Relaxed structures: ZrSn2

In ZrSn2, every Sn atom was replaced by Ge, Cd or In. Each began in the structure of ZrSn2, and the atoms and the lattice relaxed within its symmetry.

ZrSn2 (Fddd), relaxed in r2SCAN (our DFT code):
{"group": "Fddd", "origin": 2, "cell": {"a": 5.676, "b": 9.662, "c": 9.969}, "sites": [["Sn", "16f", 0.125, 0.2933, 0.125], ["Zr", "8b", 0.125, 0.125, 0.625]]}

ZrSn2 (Fddd), relaxed in PBEsol (our DFT code):
{"group": "Fddd", "origin": 2, "cell": {"a": 5.62, "b": 9.542, "c": 9.912}, "sites": [["Sn", "16f", 0.125, 0.2938, 0.125], ["Zr", "8b", 0.125, 0.125, 0.625]]}

ZrSn2 (Fddd), relaxed in optB86b-vdW (VASP):
{"group": "Fddd", "origin": 2, "cell": {"a": 5.666, "b": 9.613, "c": 9.969}, "sites": [["Sn", "16f", 0.125, 0.294, 0.125], ["Zr", "8b", 0.125, 0.125, 0.625]]}

ZrSn2 (Fddd), relaxed in SCAN (VASP):
{"group": "Fddd", "origin": 2, "cell": {"a": 5.652, "b": 9.611, "c": 9.952}, "sites": [["Sn", "16f", 0.125, 0.2931, 0.125], ["Zr", "8b", 0.125, 0.125, 0.625]]}

ZrSn2 (Fddd), relaxed in OFR2 (VASP):
{"group": "Fddd", "origin": 2, "cell": {"a": 5.639, "b": 9.59, "c": 9.917}, "sites": [["Sn", "16f", 0.125, 0.2934, 0.125], ["Zr", "8b", 0.125, 0.125, 0.625]]}

ZrSn2 (Fddd), relaxed in HSE06 (our DFT code):
{"group": "Fddd", "origin": 2, "cell": {"a": 5.677, "b": 9.609, "c": 9.914}, "sites": [["Sn", "16f", 0.125, 0.2944, 0.125], ["Zr", "8b", 0.125, 0.125, 0.625]]}

ZrSn2 (Fddd), relaxed in LDA (CP2K):
{"group": "Fddd", "origin": 2, "cell": {"a": 5.579, "b": 9.483, "c": 9.802}, "sites": [["Sn", "16f", 0.125, 0.2943, 0.125], ["Zr", "8b", 0.125, 0.125, 0.625]]}

ZrGe2 (Fddd), relaxed in r2SCAN (our DFT code):
{"group": "Fddd", "origin": 2, "cell": {"a": 5.257, "b": 9.003, "c": 9.168}, "sites": [["Ge", "16f", 0.125, 0.2854, 0.125], ["Zr", "8b", 0.125, 0.125, 0.625]]}

ZrGe2 (Fddd), relaxed in optB86b-vdW (VASP):
{"group": "Fddd", "origin": 2, "cell": {"a": 5.248, "b": 8.961, "c": 9.182}, "sites": [["Ge", "16f", 0.125, 0.2869, 0.125], ["Zr", "8b", 0.125, 0.125, 0.625]]}

ZrGe2 (Fddd), relaxed in SCAN (VASP):
{"group": "Fddd", "origin": 2, "cell": {"a": 5.232, "b": 8.938, "c": 9.166}, "sites": [["Ge", "16f", 0.125, 0.2854, 0.125], ["Zr", "8b", 0.125, 0.125, 0.625]]}

ZrGe2 (Fddd), relaxed in OFR2 (VASP):
{"group": "Fddd", "origin": 2, "cell": {"a": 5.231, "b": 8.95, "c": 9.132}, "sites": [["Ge", "16f", 0.125, 0.2859, 0.125], ["Zr", "8b", 0.125, 0.125, 0.625]]}

ZrGe2 (Fddd), relaxed in HSE06 (our DFT code):
{"group": "Fddd", "origin": 2, "cell": {"a": 5.263, "b": 8.952, "c": 9.125}, "sites": [["Ge", "16f", 0.125, 0.2869, 0.125], ["Zr", "8b", 0.125, 0.125, 0.625]]}

ZrGe2 (Fddd), relaxed in LDA (CP2K):
{"group": "Fddd", "origin": 2, "cell": {"a": 5.175, "b": 8.843, "c": 9.05}, "sites": [["Ge", "16f", 0.125, 0.2875, 0.125], ["Zr", "8b", 0.125, 0.125, 0.625]]}

ZrCd2 (Fddd), unstable to distortion according to a learned potential, relaxed in PBEsol (our DFT code):
{"group": "Fddd", "origin": 2, "cell": {"a": 5.502, "b": 8.677, "c": 10.587}, "sites": [["Cd", "16f", 0.125, 0.2878, 0.125], ["Zr", "8b", 0.125, 0.125, 0.625]]}

ZrCd2 (Fddd), unstable to distortion according to a learned potential, relaxed in SCAN (VASP):
{"group": "Fddd", "origin": 2, "cell": {"a": 5.632, "b": 8.672, "c": 10.579}, "sites": [["Cd", "16f", 0.125, 0.2869, 0.125], ["Zr", "8b", 0.125, 0.125, 0.625]]}

ZrCd2 (Fddd), unstable to distortion according to a learned potential, relaxed in OFR2 (VASP):
{"group": "Fddd", "origin": 2, "cell": {"a": 5.565, "b": 8.686, "c": 10.591}, "sites": [["Cd", "16f", 0.125, 0.2874, 0.125], ["Zr", "8b", 0.125, 0.125, 0.625]]}

ZrCd2 (Fddd), unstable to distortion according to a learned potential, relaxed in HSE06 (our DFT code):
{"group": "Fddd", "origin": 2, "cell": {"a": 5.697, "b": 8.733, "c": 10.617}, "sites": [["Cd", "16f", 0.125, 0.2874, 0.125], ["Zr", "8b", 0.125, 0.125, 0.625]]}

ZrCd2 (Fddd), unstable to distortion according to a learned potential, relaxed in LDA (CP2K):
{"group": "Fddd", "origin": 2, "cell": {"a": 5.447, "b": 8.624, "c": 10.544}, "sites": [["Cd", "16f", 0.125, 0.2883, 0.125], ["Zr", "8b", 0.125, 0.125, 0.625]]}

ZrIn2 (Fddd), unstable to distortion according to a learned potential, relaxed in PBEsol (our DFT code):
{"group": "Fddd", "origin": 2, "cell": {"a": 5.823, "b": 9.005, "c": 10.24}, "sites": [["In", "16f", 0.125, 0.2908, 0.125], ["Zr", "8b", 0.125, 0.125, 0.625]]}

ZrIn2 (Fddd), unstable to distortion according to a learned potential, relaxed in SCAN (VASP):
{"group": "Fddd", "origin": 2, "cell": {"a": 5.914, "b": 8.978, "c": 10.282}, "sites": [["In", "16f", 0.125, 0.2899, 0.125], ["Zr", "8b", 0.125, 0.125, 0.625]]}

ZrIn2 (Fddd), unstable to distortion according to a learned potential, relaxed in OFR2 (VASP):
{"group": "Fddd", "origin": 2, "cell": {"a": 5.847, "b": 9.035, "c": 10.249}, "sites": [["In", "16f", 0.125, 0.2906, 0.125], ["Zr", "8b", 0.125, 0.125, 0.625]]}

ZrIn2 (Fddd), unstable to distortion according to a learned potential, relaxed in HSE06 (our DFT code):
{"group": "Fddd", "origin": 2, "cell": {"a": 5.995, "b": 8.913, "c": 10.333}, "sites": [["In", "16f", 0.125, 0.2904, 0.125], ["Zr", "8b", 0.125, 0.125, 0.625]]}

ZrIn2 (Fddd), unstable to distortion according to a learned potential, relaxed in LDA (CP2K):
{"group": "Fddd", "origin": 2, "cell": {"a": 5.786, "b": 8.905, "c": 10.154}, "sites": [["In", "16f", 0.125, 0.2906, 0.125], ["Zr", "8b", 0.125, 0.125, 0.625]]}

ZrCd2 (Fddd), held on the lattice of ZrSn2, relaxed in r2SCAN (our DFT code):
{"group": "Fddd", "origin": 2, "cell": {"a": 5.676, "b": 9.662, "c": 9.969}, "sites": [["Cd", "16f", 0.125, 0.2875, 0.125], ["Zr", "8b", 0.125, 0.125, 0.625]]}

ZrCd2 (Fddd), held on the lattice of ZrSn2, relaxed in PBEsol (our DFT code):
{"group": "Fddd", "origin": 2, "cell": {"a": 5.62, "b": 9.542, "c": 9.912}, "sites": [["Cd", "16f", 0.125, 0.2882, 0.125], ["Zr", "8b", 0.125, 0.125, 0.625]]}

ZrCd2 (Fddd), held on the lattice of ZrSn2, relaxed in SCAN (VASP):
{"group": "Fddd", "origin": 2, "cell": {"a": 5.652, "b": 9.611, "c": 9.952}, "sites": [["Cd", "16f", 0.125, 0.2868, 0.125], ["Zr", "8b", 0.125, 0.125, 0.625]]}

ZrCd2 (Fddd), held on the lattice of ZrSn2, relaxed in OFR2 (VASP):
{"group": "Fddd", "origin": 2, "cell": {"a": 5.639, "b": 9.59, "c": 9.917}, "sites": [["Cd", "16f", 0.125, 0.2877, 0.125], ["Zr", "8b", 0.125, 0.125, 0.625]]}

ZrCd2 (Fddd), held on the lattice of ZrSn2, relaxed in HSE06 (our DFT code):
{"group": "Fddd", "origin": 2, "cell": {"a": 5.675, "b": 9.609, "c": 9.915}, "sites": [["Cd", "16f", 0.125, 0.2873, 0.125], ["Zr", "8b", 0.125, 0.125, 0.625]]}

ZrCd2 (Fddd), held on the lattice of ZrSn2, relaxed in LDA (CP2K):
{"group": "Fddd", "origin": 2, "cell": {"a": 5.579, "b": 9.483, "c": 9.802}, "sites": [["Cd", "16f", 0.125, 0.2884, 0.125], ["Zr", "8b", 0.125, 0.125, 0.625]]}
